TiRhAgSn (F-43m)

This crystal was modelled from TiRhCuSn (F-43m) by replacing Cu by Ag.

How was it computed?
r2SCAN: meta-GGA DFT (our DFT code), gave the structure
PBEsol: plane-wave DFT (our DFT code), relaxed for itself
RPA@r2SCAN: random-phase approximation (VASP), at the r2SCAN geometry
PET-MAD-S 1.6: machine-learned potential, relaxed for itself

Computing times, on virtual CPUs of a shared AMD EPYC server
Method | k-points | One run
r2SCAN (our DFT code) | 11×11×11 | 36 s on 1 CPU
r2SCAN (VASP) | 11×11×11 | not given
PBEsol (our DFT code) | 11×11×11 | 17 s on 1 CPU
LAK (VASP) | 11×11×11 | not given
TASK (VASP) | 11×11×11 | not given
HSE06 (our DFT code) | 10×10×10 | 29 s on 8 CPUs
HISS (our DFT code) | 10×10×10 | 33 s on 8 CPUs
RPA@r2SCAN (VASP) | n/a | not given
PET-MAD-S 1.6 | n/a | under 1 s on 1 CPU
PBEsol+DMFT (w2dynamics) | 16×16×16 | not given
One run is the wall time to compute the 4-atom cell from scratch, at fixed geometry with those k-points, plus any analysis of its bands, orbitals and charges, which differs between methods. The RPA's time for a cell covers about twenty starts of its program, on the primitive cell and several k-meshes, which count as one run. DMFT's k-points and times are for primitive cells, which can have fewer atoms, and one run covers its bands and all the iterations of its loop.

The RPA's numerical error is about 5 meV per atom in a crystal with a clear gap and 15 in one without, or at times three times that, so it doesn't resolve smaller differences.

Where are the atoms?
The crystal is cubic (F-43m). Its primitive cell in fractional coordinates:
a, b, c = 4.559, 4.559, 4.559 Å; α, β, γ = 60°, 60°, 60°
Ti 0 0 0
Ag 0.25 0.25 0.25
Rh 0.75 0.75 0.75
Sn 0.5 0.5 0.5

What is known of its stability?
At 0 K, PBEsol finds it unstable against strain, though the hybrid HSE06 in our DFT code finds no imaginary vibration at the zone centre.

What does the calculation predict?
Formation energy (eV/atom): r2SCAN gives −0.343, PBEsol gives −0.364, RPA@r2SCAN gives −0.384, PET-MAD-S 1.6 gives −0.325
Volume per atom (Å³): r2SCAN gives 16.75, PBEsol gives 16.44, PET-MAD-S 1.6 gives 16.69
Highest TO phonon at Γ (cm⁻¹): PBEsol gives 188, PET-MAD-S 1.6 gives 188

It has no band gap in r2SCAN. Dynamical mean-field theory (PBEsol+DMFT in w2dynamics; U = 4.5 eV and J = 0.67 eV on Rh d; U = 3.7 eV and J = 0.57 eV on Ti d) describes the paramagnet at 600 K. Such results depend on U and J. The paramagnet is a Fermi liquid. It has a mass enhancement of 1.2 and no large unscreened d moment.